Tetragonal LiLaHfZrO6 from first principles

LiLaHfZrO6 was derived from NaLaTi2O6 (I-42m; itself made from SrTiO3 by substitution) by replacing Ti by Hf, then replacing 50% of the Hf by Zr in an ordered pattern, then replacing Na by Li.

Structure relaxed by r2SCAN in the program VASP. Also run on that structure: the hybrid HSE06@PBE (GPAW). Relaxed separately: PBE (VASP).

Computing times, on virtual CPUs of a shared server
Method | k-points | One run
r2SCAN (VASP) | 7×7×7 | not given
PBE (VASP) | 7×7×7 | not given
SCAN (GPAW) | 7×7×7 | 34 min on 6 CPUs
HSE06@PBE (GPAW) | 4×4×4 | 6.6 min on 4 CPUs
One run is the wall time to compute the 10-atom cell from scratch, at fixed geometry with those k-points, plus any analysis of its bands, orbitals and charges, which differs between methods.

A machine-learned potential finds that this structure, once disturbed, distorts and gains at least 44 meV per atom.

data_LiLaHfZrO6
_symmetry_space_group_name_H-M 'I-4'
_symmetry_Int_Tables_number 82
_cell_length_a 5.658
_cell_length_b 5.658
_cell_length_c 8.246
_cell_angle_alpha 90
_cell_angle_beta 90
_cell_angle_gamma 90
loop_
_atom_site_label
_atom_site_fract_x
_atom_site_fract_y
_atom_site_fract_z
O1 0.322 0.3188 0.2416
O2 0.5 0 0.0013
Li1 0 0 0
Zr1 0 0.5 0.25
Hf1 0.5 0 0.25
La1 0 0 0.5

Li has 8 O at 2.57 to 2.83 Å; La has 8 O at 2.46 to 2.83 Å; Hf has 6 O at 2.05 to 2.07 Å.

At 0 K, the machine-learned potential MACE-MPA-0 finds it unstable, with imaginary vibration at the zone centre (down to 227i cm⁻¹).

Method | Band gap (eV) | Formation energy (eV/atom) | Volume per atom (Å³) | Harmonic-mean hole mass (m_e)
r2SCAN | 4.31 | −3.511 | 13.20 | 1.16
HSE06@PBE | 5.78 | n/a | n/a | n/a
PBE | 3.72 | −3.205 | 13.44 | 1.16

In r2SCAN the gap is nearly direct; the valence edge is mainly O p; the conduction edge is mainly Zr d, La f and Hf d.